MgHg2CoO4 (Cm)

MgHg2CoO4 was derived from MgCd2ZnO4 (P3m1; itself made from ZnO by substitution) by replacing Zn by Co, then replacing Cd by Hg.

Structure relaxed by PBEsol in a DFT program. Relaxed separately: the machine-learned potential SevenNet-l3i5.

Computing times, on virtual CPUs of a shared Intel Xeon (Granite Rapids) server
Method | k-points | One run
PBEsol | 10×6×3 | 1.7 min on 12 CPUs
r2SCAN | 10×6×3 | 99 s on 16 CPUs
HSEsol | 6×3×2 | 6.5 min on 6 CPUs
SevenNet-l3i5 | n/a | under 1 s on 1 CPU
One run is the wall time to compute the 16-atom cell from scratch, at fixed geometry with those k-points, plus any analysis of its bands, orbitals and charges, which differs between methods.

The density of states is a broadened average over interpolated bands, and can be 20% or more from the value at the Fermi level itself. Bulk MgHg2CoO4 was computed with one antiparallel order, which can lower its symmetry. At its relaxed geometry under PBEsol, the parallel order ends about 70 meV per magnetic atom higher, and no other order was tried.

Monoclinic, Cm (No. 8), with a = 5.712 Å, b = 3.333 Å, c = 11.711 Å, β = 90.3°
O 2a (0.983, 0, 0.5716), 2a (0.318, 0, 0.7730), 2a (0.047, 0, 0.0703), 2a (0.320, 0, 0.3530)
Mg 2a (0.318, 0, 0.5166)
Co 2a (0.989, 0, 0.7335)
Hg 2a (0.389, 0, 0.9709), 2a (0.969, 0, 0.2506)

At 0 K, SevenNet-l3i5 finds a vibration that is very soft or unstable.

Method | Formation energy (eV/atom) | Volume per atom (Å³) | Density of states within 0.4 eV of E_F (states/eV per atom)
PBEsol | −0.880 | 13.93 | 0.43
SevenNet-l3i5 | n/a | 15.00 | n/a

It has no band gap in PBEsol, and the states at the Fermi level are mainly Co d and O p.